Crystal record: NaRb2TlI6 (R-3)

NaRb2TlI6 was derived from CsRb2TlCl6 (R3) by replacing Cs by Na, then replacing Cl by I.

The geometry is from r2SCAN (500 eV cutoff) under symmetry constraints. Single-point runs followed with the hybrid HSE06. Values from PBEsol follow a separate relaxation.

Computing times, on virtual CPUs of a shared AMD EPYC server
Method | k-points | One run
r2SCAN | 5×5×5 | 1.7 min on 1 CPU
PBEsol | 5×5×5 | 61 s on 1 CPU
r2SCAN+rVV10 | 5×5×5 | 38 s on 2 CPUs
HSE06 | 3×3×3 | 67 s on 2 CPUs
DD-PBE0 | 3×3×3 | 74 s on 2 CPUs
One run is the wall time to compute the 10-atom cell from scratch, at fixed geometry with those k-points, plus any analysis of its bands, orbitals and charges, which differs between methods. One run of DD-PBE0 leaves out the run for its permittivity.

Spin-orbit coupling is left out of the properties listed below, though the crystal holds I and Tl. The formation energy's elemental references include the I2 molecule.

The crystal is trigonal (R-3). Its primitive cell in POSCAR format:
NaRb2TlI6
1.0
4.3718 2.5241 6.6331
-4.3718 2.5241 6.6331
0 -5.0481 6.6331
I Rb Na Tl
6 2 1 1
Direct
0.1733 0.7242 0.3327
0.7242 0.3327 0.1733
0.3327 0.1733 0.7242
0.2688 0.6603 0.8196
0.6603 0.8196 0.2688
0.8196 0.2688 0.6603
0.7417 0.7417 0.7417
0.2513 0.2513 0.2513
0.9965 0.9965 0.9965
0.4965 0.4965 0.4965

Band gap (eV): r2SCAN gives 0.85, HSE06 gives 1.23, PBEsol gives 0.69
Formation energy (eV/atom): r2SCAN gives −1.243, PBEsol gives −1.111
Volume per atom (Å³): r2SCAN gives 43.92, PBEsol gives 42.05
Harmonic-mean electron mass (m_e): r2SCAN gives 0.542, PBEsol gives 0.478

In r2SCAN the gap is nearly direct; the valence edge is mainly I p; the conduction edge is mainly I p and Tl s. The hybrid DD-PBE0 in a DFT program disagrees on the band gap, giving 1.67 eV. The machine-learned potential SevenNet-0 disagrees on the volume per atom, giving 47.50 Å³.

At 0 K, r2SCAN finds a vibration that is very soft or unstable.